WMoGeSi3 (P4/mmm)

The starting structure is that of WMoSi4 (P4/mmm), with 1/4 of the Si replaced by Ge in one ordered arrangement.

Our DFT code relaxed the cell in r2SCAN, with our DFT code's soft PAW datasets, plane waves to 500 eV, Gaussian smearing of 0.1 eV. A copy was also relaxed with the hybrid HSE06 (our DFT code).

Computing times, on virtual CPUs of a shared AMD EPYC server
Method | k-points | One run
r2SCAN (our DFT code) | 10×10×2 | 62 s on 1 CPU
MS2 (VASP) | 10×10×2 | not given
MS-B86bl (VASP) | 10×10×2 | not given
HSE06 (our DFT code) | 10×10×2 | 1.9 min on 6 CPUs
PBEsol+DMFT (w2dynamics) | 12×12×2 | not given
One run is the wall time to compute the 12-atom cell from scratch, at fixed geometry with those k-points, plus any analysis of its bands, orbitals and charges, which differs between methods. DMFT's k-points and times are for primitive cells, which can have fewer atoms, and one run covers its bands and all the iterations of its loop.

The resistivity is only the part that phonons cause in a perfect, ordered crystal, by the Boltzmann equation with harmonic phonons and no thermal expansion. In tests, half of 74 compounds measured 1.1 to 2 times r2SCAN's value, or 1.2 to 2.1 times PBEsol's, in part from their defects. A quarter measured more, carbides often several times as much, and a few about a third less than was computed. Spin-orbit coupling is left out, and can matter with W: in tests with Ta, W, Re, Ir and Pt, leaving it out put the resistivity 4 to 36% low. The mean over directions is the inverse of the mean conductivity, and is near a polycrystal's value. HSE06 tends to make a metal's bands too wide and its moments too large, so a GGA is often nearer to measurement.

Property | Method and value
Formation energy (eV/atom) | r2SCAN gives −0.278, HSE06 gives −0.352
Volume per atom (Å³) | r2SCAN gives 13.80, HSE06 gives 13.69
Resistivity from phonons at 300 K (mean over directions), in μΩ cm | r2SCAN gives 15.0

It has no band gap in r2SCAN, and the states at the Fermi level are mainly Mo d and W d. It has none in HSE06 either. Dynamical mean-field theory (PBEsol+DMFT in w2dynamics; U = 3.2 eV and J = 0.53 eV on Mo d) describes the paramagnet at 600 K. Such results depend on U and J. The paramagnet is a Fermi liquid. It has a mass enhancement of 1.0 and no large unscreened d moment.

At 0 K, r2SCAN finds no imaginary vibration in a supercell of 384 atoms.

The crystal is tetragonal (P4/mmm). Its primitive cell in extended XYZ format, in Å:
12
Lattice="3.2351 0 0 0 3.2351 0 0 0 15.818" pbc="T T T"
Si 1.618 1.618 13.212
Si 0 0 1.289
Si 0 0 14.529
Si 1.618 1.618 2.606
Si 0 0 9.188
Si 0 0 6.63
Ge 1.618 1.618 5.222
Ge 1.618 1.618 10.596
Mo 0 0 11.924
Mo 0 0 3.894
W 1.618 1.618 0
W 1.618 1.618 7.909